PdAuSb4 (P4/mmm)

PdAuSb4 was built from PdAuSn4 (P4/mmm) by replacing Sn by Sb.

The geometry is from PBEsol (VASP, 450 eV cutoff) under symmetry constraints. Values from the machine-learned potential PET-OMat-S, r2SCAN (VASP) and MS-B86bl (VASP) follow a separate relaxation.

Computing times, on virtual CPUs of a shared AMD EPYC server
Method | k-points | One run
PBEsol (VASP) | 8×8×6 | 64 s on 1 CPU
r2SCAN (VASP) | 8×8×6 | 2.9 min on 1 CPU
MS-B86bl (VASP) | 8×8×6 | 2.4 min on 1 CPU
HSE06 (VASP) | 8×8×6 | 11 min on 16 CPUs
HSEsol (VASP) | 8×8×6 | 12 min on 16 CPUs
PET-OMat-S | n/a | under 1 s on 1 CPU
One run is the wall time to compute the 6-atom cell from scratch, at fixed geometry with those k-points, plus any analysis of its bands, orbitals and charges, which differs between methods. HSE06 (VASP) takes its exact exchange from every second k-point along each axis. HSEsol (VASP) takes its exact exchange from every second k-point along each axis.

MS-B86bl is a meta-GGA “made simple”, meant for molecules on metals. The density of states is a broadened average over interpolated bands, and can be 20% or more from the value at the Fermi level itself.

The crystal is tetragonal (P4/mmm). Its primitive cell in extended XYZ format, in Å:
6
Lattice="4.7019 0 0 0 4.7019 0 0 0 6.6659" pbc="T T T"
Pd 0 0 0
Sb 0 2.351 1.607
Sb 0 2.351 5.059
Sb 2.351 0 1.607
Sb 2.351 0 5.059
Au 2.351 2.351 3.333

Formation energy (eV/atom): PBEsol gives −0.128, PET-OMat-S gives −0.097, r2SCAN gives −0.047, MS-B86bl gives −0.177
Volume per atom (Å³): PBEsol gives 24.56, PET-OMat-S gives 25.58, r2SCAN gives 25.24, MS-B86bl gives 24.80
Bulk modulus (GPa): PBEsol gives 92, PET-OMat-S gives 75, r2SCAN gives 86
Density of states at E_F (states/eV per atom): PBEsol gives 0.35, r2SCAN gives 0.34, MS-B86bl gives 0.34
Shear modulus (GPa): PBEsol gives 16, PET-OMat-S gives 11, r2SCAN gives 10
Debye temperature from elasticity (K): PBEsol gives 155, PET-OMat-S gives 131, r2SCAN gives 125
Highest phonon at Γ (cm⁻¹): PBEsol gives 147, PET-OMat-S gives 136, r2SCAN gives 137

It has no band gap in PBEsol, and the states at the Fermi level are mainly Sb p and Pd d. It has none in HSE06 or HSEsol either.

At 0 K, PBEsol finds no imaginary vibration at the zone centre.